In4GeBi2S (I-42m)

This crystal was derived from In4GeSb2Te (I-42m) by replacing Te by S, then replacing Sb by Bi.

How was it computed?
r2SCAN: meta-GGA DFT (our DFT code), gave the structure
HSE06: hybrid DFT (VASP), relaxed for itself
PBEsol: plane-wave DFT (our DFT code), relaxed for itself
PET-MAD-S 1.6: machine-learned potential, relaxed for itself

Computing times, on virtual CPUs of a shared AMD EPYC server
Method | k-points | One run
r2SCAN (our DFT code) | 6×6×6 | 84 s on 1 CPU
r2SCAN (GPAW) | 6×6×6 | not given
PBEsol (our DFT code) | 6×6×6 | 53 s on 1 CPU
SCAN (GPAW) | 6×6×6 | not given
mBEEF (VASP) | 6×6×6 | not given
HSE06 (VASP) | 3×3×3 | not given
PET-MAD-S 1.6 | n/a | under 1 s on 1 CPU
One run is the wall time to compute the 8-atom cell from scratch, at fixed geometry with those k-points, plus any analysis of its bands, orbitals and charges, which differs between methods. Semilocal runs correct the energies, forces and stresses of HSE06 (VASP) for a coarse k-mesh, and a single run's time leaves them out.

The formation energy's elemental references include the S8 molecule.

Where are the atoms?
The crystal is tetragonal (I-42m). Its primitive cell in fractional coordinates:
a, b, c = 7.88, 7.88, 7.88 Å; α, β, γ = 132.12°, 132.12°, 70.05°
Ge 0 0 0
In 0.8652 0.3594 0
In 0.6406 0.6406 0.5058
In 0.3594 0.8652 0
In 0.1348 0.1348 0.4942
Bi 0.25 0.75 0.5
Bi 0.75 0.25 0.5
S 0.5 0.5 0

What is known of its stability?
At 0 K, r2SCAN finds no imaginary vibration at the zone centre.

What does the calculation predict?
Property | r2SCAN | HSE06 | PBEsol | PET-MAD-S 1.6
Formation energy (eV/atom) | −0.164 | −0.119 | −0.030 | −0.147
Volume per atom (Å³) | 33.00 | 32.97 | 32.50 | 32.66
Bulk modulus (GPa) | n/a | n/a | 41 | 42
Shear modulus (GPa) | n/a | n/a | 16 | 18
Debye temperature from elasticity (K) | n/a | n/a | 165 | 179
Highest TO phonon at Γ (cm⁻¹) | 205 | n/a | 201 | 213

It has no band gap in r2SCAN. It has none in HSE06 either. The hybrid HSE06 in our DFT code has no result, as its electronic state failed the program's own checks.